Relaxed structures: CdHg5Te6

In CdHg5Te6, every Te atom was replaced by S or Se. Each began in the structure of CdHg5Te6, and the atoms and the lattice relaxed within its symmetry.

CdHg5Te6 (C2), relaxed in PBE (GPAW):
{"group": "C2", "cell": {"a": 22.003, "b": 4.791, "c": 7.959, "beta": 108.43}, "sites": [["Cd", "2b", 0, 0.4419, 0.5], ["Hg", "2a", 0, 0.9733, 0], ["Hg", "4c", 0.1648, 0.001, 0.8243], ["Hg", "4c", 0.1685, 0.4963, 0.3383], ["Te", "4c", 0.0804, 0.0928, 0.3435], ["Te", "4c", 0.0805, 0.5927, 0.8415], ["Te", "4c", 0.2499, 0.3597, 0.7497]]}

CdHg5Se6 (C2), relaxed in PBE (GPAW):
{"group": "C2", "cell": {"a": 20.848, "b": 4.634, "c": 7.419, "beta": 106.85}, "sites": [["Cd", "2b", 0, 0.4662, 0.5], ["Hg", "2a", 0, 0.9988, 0], ["Hg", "4c", 0.165, 0.9793, 0.808], ["Hg", "4c", 0.1657, 0.4789, 0.3122], ["Se", "4c", 0.0783, 0.1141, 0.3407], ["Se", "4c", 0.0789, 0.6137, 0.8372], ["Se", "4c", 0.2499, 0.3314, 0.7487]]}
